Crystal record: Hf2TaSSe5 (Cm)

The starting structure is that of HfSe2 (P-3m1), with 1/3 of the Hf replaced by Ta and 1/6 of the Se replaced by S in one ordered arrangement.

The geometry is from r2SCAN+D3(BJ) (our DFT code, 500 eV cutoff) under symmetry constraints. Values from rVV10 (our DFT code) follow a separate relaxation.

Computing times, on virtual CPUs of a shared AMD EPYC server
Method | k-points | One run
r2SCAN+D3(BJ) (our DFT code) | 9×9×4 | 3.4 min on 2 CPUs
r2SCAN+D3(BJ) (GPAW) | 9×9×4 | not given
rVV10 (our DFT code) | 9×9×4 | 2.8 min on 1 CPU
r2SCAN (VASP) | 9×9×4 | not given
HSE06+D3(BJ) (our DFT code) | 9×9×4 | 2.9 min on 12 CPUs
HSE12s (our DFT code) | 9×9×4 | 2 min on 12 CPUs
One run is the wall time to compute the 9-atom cell from scratch, at fixed geometry with those k-points, plus any analysis of its bands, orbitals and charges, which differs between methods.

The formation energy's elemental references include the S8 molecule. The density of states is a broadened average over interpolated bands, and can be 20% or more from the value at the Fermi level itself. The k-mesh alone can make changes of about 3% in the density of states, so its trend here is hardly resolved.

{"space_group": "Cm (No. 8)", "abc_angstrom": [13.876, 3.627, 8.824], "angles": [90, 107.35, 90], "sites": [["S", "2a", 0.3668, 0, 0.9678], ["Se", "2a", 0.6443, 0, 0.0323], ["Se", "2a", 0.0265, 0, 0.3127], ["Se", "2a", 0.3037, 0, 0.3551], ["Se", "2a", 0.6881, 0, 0.6377], ["Se", "2a", 0.9747, 0, 0.6908], ["Hf", "2a", 0.9981, 0, 0.0015], ["Hf", "2a", 0.3323, 0, 0.6682], ["Ta", "2a", 0.6655, 0, 0.3339]]}

Property | r2SCAN+D3(BJ) | rVV10
Formation energy (eV/atom) | −1.366 | −1.138
Volume per atom (Å³) | 23.55 | 24.17
Bulk modulus (GPa) | n/a | 39
Density of states at E_F (states/eV per atom) | 0.31 | 0.35
Shear modulus (GPa) | n/a | 25

It has no band gap in r2SCAN+D3(BJ), and the states at the Fermi level are mainly Ta d and Hf d. It has none in HSE06+D3(BJ) or HSE12s either.